Computed properties of Ti2VW (Fm-3m)

Ti2VW was modelled from Nb2VW (Fm-3m) by replacing Nb by Ti.

Method
Our DFT code relaxed the cell in r2SCAN, with our DFT code's soft PAW datasets, plane waves to 500 eV, Gaussian smearing of 0.1 eV. A copy was also relaxed with the hybrid HSE06 (our DFT code) and PBEsol (our DFT code).

Computing times, on virtual CPUs of a shared AMD EPYC server
Method | k-points | One run
r2SCAN (our DFT code) | 11×11×11 | 41 s on 1 CPU
r2SCAN (VASP) | 11×11×11 | not given
PBEsol (our DFT code) | 11×11×11 | 23 s on 1 CPU
r2SCAN+D3(BJ) (our DFT code) | 11×11×11 | 23 s on 1 CPU
HSE06 (our DFT code) | 9×9×9 | 33 s on 8 CPUs
PBEsol+DMFT (w2dynamics) | 16×16×16 | not given
One run is the wall time to compute the 4-atom cell from scratch, at fixed geometry with those k-points, plus any analysis of its bands, orbitals and charges, which differs between methods. DMFT's k-points and times are for primitive cells, which can have fewer atoms, and one run covers its bands and all the iterations of its loop.

r2SCAN tends to overstate a metal's moments. HSE06 tends to make a metal's bands too wide and its moments too large, so a GGA is often nearer to measurement. Bulk Ti2VW was computed with parallel spins. At its relaxed geometry under PBEsol, the lower of two antiparallel starts ends within 15 meV per magnetic atom, so the true order is left open. That test may not hold for r2SCAN, which finds much larger moments.

Structure
The crystal is cubic, Fm-3m (No. 225), with a = 6.338 Å. Its sites are V 4a (0, 0, 0); Ti 8c (1/4, 1/4, 1/4); W 4b (0, 0, 1/2).

Stability
At 0 K, PBEsol finds no imaginary vibration at the zone centre, though HSE06 finds it unstable against strain. In r2SCAN it is unstable against its elements.

Properties
Formation energy (eV/atom): r2SCAN gives 0.021, HSE06 gives −0.035, PBEsol gives 0.087
Spin moment per atom (μB): r2SCAN gives 0.76, HSE06 gives 0.86, PBEsol gives 0.50
Volume per atom (Å³): r2SCAN gives 15.92, HSE06 gives 15.86, PBEsol gives 15.25
Bulk modulus (GPa): PBEsol gives 155

It has no band gap in r2SCAN, and the states at the Fermi level are mainly Ti d and W d. It has none in HSE06 either. LDA in the program VASP disagrees on the spin moment per atom, giving 0.00 μB. All-electron LDA in the program FLEUR disagrees on the spin moment per atom, giving 0.27 μB. RPA@PBEsol in the program VASP has no result, as its orbitals don't keep the cell's spin state. Dynamical mean-field theory (PBEsol+DMFT in w2dynamics; U = 3.7 eV and J = 0.57 eV on Ti d; U = 4.9 eV and J = 0.64 eV on V d) describes the paramagnet at 600 K. Such results depend on U and J. The paramagnet is a bad metal, in which d electrons of V scatter too strongly to form quasiparticles, so it has no mass enhancement. It has unscreened d moments of up to 1.7 μB.